Relaxed structures: Cu2ZnSnSe4

In Cu2ZnSnSe4, one Se atom in 16 was replaced by Ge or Bi. All runs used one cell of 32 atoms, in which the atoms and the lattice relaxed.

Ge substituting for Se in Cu2ZnSnSe4 (I-42m), 1 in 16, relaxed in r2SCAN:
32
Lattice="5.6515 5.6515 0 -5.6948 5.6948 0.0238 -0.0452 5.6967 11.4893" pbc="T T T"
Sn -2.858 8.51 0.025
Sn 2.841 8.462 0.02
Zn -0.052 11.355 0.093
Se 1.354 4.298 1.509
Se -1.371 7.022 1.529
Se 1.356 9.947 1.543
Se 4.289 7.014 1.613
Cu 0.041 2.835 2.908
Cu 2.817 5.611 2.908
Cu -2.84 5.665 2.874
Cu -0.013 8.492 2.874
Se -1.469 4.192 4.194
Se -4.214 7.105 4.218
Se 1.459 7.121 4.194
Se -1.454 9.865 4.218
Sn -0.05 5.702 5.729
Zn -2.847 8.499 5.69
Zn 2.802 8.501 5.77
Sn -0.189 11.492 5.85
Se -4.245 9.897 7.249
Se 1.402 9.901 7.217
Se -1.503 7.154 7.289
Ge -1.635 12.938 7.503
Cu -0.03 8.568 8.585
Cu 2.736 11.333 8.585
Cu -2.967 11.371 8.672
Cu -0.068 14.27 8.672
Se -1.441 10.005 9.912
Se 1.298 12.744 9.912
Se 1.264 7.071 9.971
Se 4.232 10.039 9.971
Zn -0.06 11.363 11.449

Ge substituting for Se in Cu2ZnSnSe4 (I-42m), 1 in 16, relaxed in PBEsol:
32
Lattice="5.6304 5.6304 0 -5.6632 5.6632 0.026 -0.0423 5.6727 11.3702" pbc="T T T"
Sn -2.79 2.79 0.012
Sn -2.834 8.464 0.028
Zn -0.041 11.301 0.098
Se 1.342 4.288 1.515
Se -1.345 6.976 1.544
Se 1.354 9.906 1.545
Se 4.287 6.973 1.623
Cu -2.821 5.63 2.842
Cu 0.001 8.451 2.842
Cu 0.049 2.819 2.872
Cu 2.812 5.582 2.872
Se -1.463 4.155 4.131
Se 1.476 7.094 4.131
Se -4.181 7.068 4.163
Se -1.437 9.812 4.163
Zn -2.825 8.455 5.631
Sn -0.048 5.678 5.669
Zn 2.795 8.466 5.698
Sn -0.187 11.448 5.801
Se -1.501 7.132 7.239
Se -4.205 9.835 7.183
Se 1.413 9.847 7.158
Ge -1.63 12.891 7.476
Cu -0.03 8.533 8.493
Cu 2.728 11.29 8.493
Cu -2.973 11.308 8.596
Cu -0.047 14.234 8.596
Se 1.244 7.038 9.846
Se -1.42 9.977 9.781
Se 4.223 10.016 9.846
Se 1.283 12.681 9.781
Zn -0.053 11.314 11.331

Bi substituting for Se in Cu2ZnSnSe4 (I-42m), 1 in 16, relaxed in r2SCAN:
32
Lattice="5.6778 5.6778 0 -5.7353 5.7353 0.0119 -0.0406 5.7184 11.5601" pbc="T T T"
Sn 2.87 8.486 0.063
Zn -0.072 11.427 0.108
Se 1.359 4.318 1.513
Se -1.396 7.074 1.493
Se 1.355 10 1.537
Se 4.317 7.038 1.656
Cu -2.858 5.713 2.845
Cu -0.036 8.536 2.845
Cu 0.041 2.855 2.924
Cu 2.822 5.637 2.924
Se -1.473 4.258 4.166
Se -4.219 7.165 4.2
Se 1.42 7.151 4.166
Se -1.487 9.897 4.2
Zn -2.852 8.53 5.722
Zn 2.753 8.603 5.665
Sn -0.058 5.736 5.753
Sn -0.116 11.472 5.774
Se 1.41 9.945 7.241
Se -1.515 7.193 7.325
Se -4.27 9.948 7.259
Bi -1.654 13.01 7.574
Cu -0.044 8.611 8.623
Cu 2.744 11.399 8.623
Cu -3.132 11.272 8.865
Cu 0.084 14.487 8.865
Se -1.451 10.016 10.017
Se 1.34 12.807 10.017
Se 1.239 7.11 10.054
Se 4.246 10.117 10.054
Zn -0.061 11.416 11.523
Sn -2.934 14.29 11.568

Bi substituting for Se in Cu2ZnSnSe4 (I-42m), 1 in 16, relaxed in PBEsol:
32
Lattice="5.649 5.649 0 -5.7 5.7 0.0131 -0.0386 5.6876 11.449" pbc="T T T"
Sn 2.866 8.432 0.056
Zn -0.066 11.364 0.113
Se 1.344 4.305 1.519
Se -1.374 7.023 1.505
Se 1.349 9.949 1.537
Se 4.309 6.989 1.672
Cu -2.838 5.674 2.814
Cu -0.025 8.487 2.814
Cu 0.048 2.838 2.892
Cu 2.811 5.601 2.892
Se -1.467 4.22 4.106
Se -4.183 7.125 4.143
Se 1.429 7.116 4.106
Se -1.476 9.832 4.143
Zn 2.747 8.551 5.605
Sn -0.061 5.71 5.697
Zn -2.827 8.476 5.667
Sn -0.113 11.411 5.723
Se -4.233 9.882 7.192
Se 1.42 9.878 7.187
Se -1.514 7.163 7.283
Bi -1.641 12.939 7.544
Cu -0.043 8.57 8.538
Cu 2.728 11.341 8.538
Cu -3.136 11.199 8.796
Cu 0.099 14.434 8.796
Se 1.214 7.07 9.937
Se -1.434 9.978 9.893
Se 4.228 10.084 9.937
Se 1.32 12.732 9.893
Zn -0.058 11.356 11.412
Sn -2.91 14.208 11.457
